Relaxed structures: InGaSe3

In InGaSe3, one Ga atom in 6 was replaced by Al, Si or Zn. All runs used one cell of 30 atoms, in which the atoms and the lattice relaxed.

Al substituting for Ga in InGaSe3 (R32), 1 in 6, relaxed in r2SCAN:
30
Lattice="-3.362 5.8231 0 3.362 5.8231 0 0 0 -18.0784" pbc="T T T"
Se -0.945 1.666 -18.06
Se 2.392 4.172 -18.06
Se -1.447 5.809 -18.06
In 0 3.882 -16.891
Al 0 0 -16.283
Se 1.046 2.001 -15.068
Se -2.152 3.917 -15.068
Se 1.106 5.728 -15.068
Ga 0 7.764 -13.957
In 0 3.882 -13.195
Se -0.958 6.1 -12.06
Se 1.92 7.766 -12.06
Se -0.962 9.426 -12.06
In 0 0 -10.931
Ga 0 7.764 -10.191
Se 1.238 5.824 -9.041
Se -2.299 7.662 -9.041
Se 1.061 9.806 -9.041
Ga 0 3.882 -7.909
In 0 0 -7.163
Se -0.962 2.216 -6.021
Se 1.924 3.882 -6.021
Se -0.962 5.548 -6.021
In 0 7.764 -4.883
Ga 0 3.882 -4.159
Se 1.053 5.926 -2.995
Se -2.118 7.772 -2.995
Se 1.066 9.595 -2.995
Ga 0 0 -1.902
In 0 7.764 -1.096

Al substituting for Ga in InGaSe3 (R32), 1 in 6, relaxed in PBEsol:
30
Lattice="-3.3494 5.8014 0 3.3494 5.8014 0 0 0 -17.9459" pbc="T T T"
Se -0.931 1.647 -17.932
Se 2.389 4.172 -17.932
Se -1.458 5.784 -17.932
In 0 3.868 -16.776
Al 0 0 -16.15
Se 1.036 2.002 -14.955
Se -2.134 3.903 -14.955
Se 1.098 5.698 -14.955
Ga 0 7.735 -13.865
In 0 3.868 -13.083
Se -0.944 6.094 -11.971
Se 1.894 7.738 -11.971
Se -0.949 9.374 -11.971
In 0 0 -10.869
Ga 0 7.735 -10.095
Se 1.052 1.821 -8.976
Se -2.298 3.98 -8.976
Se 1.247 5.802 -8.976
Ga 0 3.868 -7.865
In 0 0 -7.094
Se -0.948 2.225 -5.978
Se 1.897 3.868 -5.978
Se -0.949 5.51 -5.978
In 0 7.735 -4.866
Ga 0 3.868 -4.108
Se 1.042 5.916 -2.975
Se -2.097 7.743 -2.975
Se 1.055 9.547 -2.975
Ga 0 0 -1.901
In 0 7.735 -1.074

Si substituting for Ga in InGaSe3 (R32), 1 in 6, relaxed in r2SCAN:
30
Lattice="-3.3656 5.8294 0 3.3656 5.8294 0 0 0 -18.128" pbc="T T T"
Se -0.932 1.683 -18.107
Se 2.374 4.18 -18.107
Se -1.442 5.795 -18.107
In 0 3.886 -16.851
Si 0 0 -16.418
Se 1.011 1.944 -15.106
Se -2.188 3.981 -15.106
Se 1.176 5.733 -15.106
Ga 0 7.772 -13.97
In 0 3.886 -13.19
Se -0.962 6.108 -12.101
Se 1.922 7.772 -12.101
Se -0.961 9.438 -12.101
In 0 0 -10.944
Ga 0 7.772 -10.205
Se 1.065 1.845 -9.068
Se -2.3 3.984 -9.068
Se 1.235 5.829 -9.068
Ga 0 3.886 -7.922
In 0 0 -7.197
Se -0.963 2.212 -6.034
Se 1.931 3.889 -6.034
Se -0.968 5.557 -6.034
In 0 7.772 -4.899
Ga 0 3.886 -4.198
Se 1.05 5.93 -2.998
Se -2.121 7.784 -2.998
Se 1.071 9.604 -2.998
Ga 0 0 -1.95
In 0 7.772 -1.124

Si substituting for Ga in InGaSe3 (R32), 1 in 6, relaxed in PBEsol:
30
Lattice="-3.3513 5.8047 0 3.3513 5.8047 0 0 0 -17.9894" pbc="T T T"
Se -0.905 1.669 -17.978
Se 2.359 4.187 -17.978
Se -1.454 5.754 -17.978
In 0 3.87 -16.705
Si 0 0 -16.299
Se 0.991 1.924 -14.981
Se -2.181 3.984 -14.981
Se 1.19 5.701 -14.981
Ga 0 7.74 -13.895
In 0 3.87 -13.065
Se -0.947 6.103 -12.014
Se 1.89 7.738 -12.014
Se -0.944 9.377 -12.014
In 0 0 -10.882
Ga 0 7.74 -10.11
Se 1.053 1.827 -9.004
Se -2.295 3.979 -9.004
Se 1.243 5.803 -9.004
Ga 0 3.87 -7.873
In 0 0 -7.131
Se -0.948 2.218 -5.988
Se 1.905 3.874 -5.988
Se -0.956 5.517 -5.988
In 0 7.74 -4.876
Ga 0 3.87 -4.145
Se 1.032 5.917 -2.969
Se -2.094 7.757 -2.969
Se 1.063 9.544 -2.969
Ga 0 0 -1.959
In 0 7.74 -1.082

Zn substituting for Ga in InGaSe3 (R32), 1 in 6, relaxed in r2SCAN:
30
Lattice="-3.3602 5.82 0 3.3602 5.82 0 0 0 -18.1794" pbc="T T T"
In 0 3.88 -17.058
Zn 0 0 -16.115
Se 1.082 2.069 -15.14
Se -2.109 3.849 -15.14
Se 1.027 5.722 -15.14
Ga 0 7.76 -14.067
In 0 3.88 -13.306
Se -0.967 6.098 -12.112
Se 1.923 7.754 -12.112
Se -0.956 9.429 -12.112
In 0 0 -10.974
Ga 0 7.76 -10.269
Se 1.231 5.823 -9.084
Se -2.293 7.663 -9.084
Se 1.063 9.795 -9.084
Ga 0 3.88 -7.958
In 0 0 -7.21
Se -0.958 2.218 -6.065
Se 1.918 3.881 -6.065
Se -0.96 5.54 -6.065
In 0 7.76 -4.928
Ga 0 3.88 -4.159
Se 1.076 5.919 -3.054
Se -2.133 7.749 -3.054
Se 1.057 9.612 -3.054
Ga 0 0 -1.84
In 0 7.76 -1.169
Se -1.445 5.845 -0.001
Se 2.38 7.466 -0.001
Se -0.936 9.968 -0.001

Zn substituting for Ga in InGaSe3 (R32), 1 in 6, relaxed in PBEsol:
30
Lattice="-3.3447 5.7932 0 3.3447 5.7932 0 0 0 -18.0447" pbc="T T T"
Se -1.471 5.817 -18.034
Se 2.387 7.404 -18.034
Se -0.916 9.952 -18.034
In 0 3.862 -16.944
Zn 0 0 -15.997
Se 1.067 2.063 -15.036
Se -2.092 3.837 -15.036
Se 1.025 5.686 -15.036
Ga 0 7.724 -13.972
In 0 3.862 -13.202
Se -0.948 6.087 -12.027
Se 1.892 7.722 -12.027
Se -0.944 9.364 -12.027
In 0 0 -10.919
Ga 0 7.724 -10.166
Se 1.241 5.795 -9.019
Se -2.291 7.615 -9.019
Se 1.051 9.764 -9.019
Ga 0 3.862 -7.915
In 0 0 -7.14
Se -0.944 2.226 -6.018
Se 1.889 3.863 -6.018
Se -0.946 5.498 -6.018
In 0 7.724 -4.904
Ga 0 3.862 -4.115
Se 1.06 5.904 -3.024
Se -2.106 7.716 -3.024
Se 1.046 9.552 -3.024
Ga 0 0 -1.866
In 0 7.724 -1.126
